Relaxed structures: Hf

In pure Hf, one Hf atom in 36 was replaced by Sc, Zr or Ta. All runs used one cell of 36 atoms, in which the atoms and the lattice relaxed.

Sc substituting for Hf in Hf (P63/mmc), 1 in 36, relaxed in PBEsol (VASP):
{"group": "P-6m2", "cell": {"a": 9.47, "c": 9.986}, "sites": [["Hf", "1b", 0, 0, 0.5], ["Hf", "1c", "1/3", "2/3", 0], ["Hf", "1d", "1/3", "2/3", 0.5], ["Hf", "1e", "2/3", "1/3", 0], ["Hf", "1f", "2/3", "1/3", 0.5], ["Hf", "6l", 0.3343, 0.0003, 0], ["Hf", "6m", 0.0003, 0.3332, 0.5], ["Hf", "6n", 0.1109, 0.5554, 0.2502], ["Hf", "6n", 0.1117, 0.2235, 0.2504], ["Hf", "6n", 0.4438, 0.2219, 0.2503], ["Sc", "1a", 0, 0, 0]]}

Zr substituting for Hf in Hf (P63/mmc), 1 in 36, relaxed in PBEsol (VASP):
{"group": "P-6m2", "cell": {"a": 9.465, "c": 10.001}, "sites": [["Hf", "1b", 0, 0, 0.5], ["Hf", "1c", "1/3", "2/3", 0], ["Hf", "1d", "1/3", "2/3", 0.5], ["Hf", "1e", "2/3", "1/3", 0], ["Hf", "1f", "2/3", "1/3", 0.5], ["Hf", "6l", 0.0002, 0.3344, 0], ["Hf", "6m", 0.3336, 0.0002, 0.5], ["Hf", "6n", 0.1112, 0.5556, 0.2501], ["Hf", "6n", 0.1115, 0.2229, 0.2508], ["Hf", "6n", 0.4442, 0.2221, 0.2499], ["Zr", "1a", 0, 0, 0]]}

Ta substituting for Hf in Hf (P63/mmc), 1 in 36, relaxed in PBEsol (VASP):
{"group": "P-6m2", "cell": {"a": 9.441, "c": 9.989}, "sites": [["Hf", "1b", 0, 0, 0.5], ["Hf", "1c", "1/3", "2/3", 0], ["Hf", "1d", "1/3", "2/3", 0.5], ["Hf", "1e", "2/3", "1/3", 0], ["Hf", "1f", "2/3", "1/3", 0.5], ["Hf", "6l", 0.3315, 0.0012, 0], ["Hf", "6m", 0.0003, 0.3337, 0.5], ["Hf", "6n", 0.1095, 0.219, 0.2481], ["Hf", "6n", 0.1115, 0.5558, 0.249], ["Hf", "6n", 0.4452, 0.2226, 0.2502], ["Ta", "1a", 0, 0, 0]]}
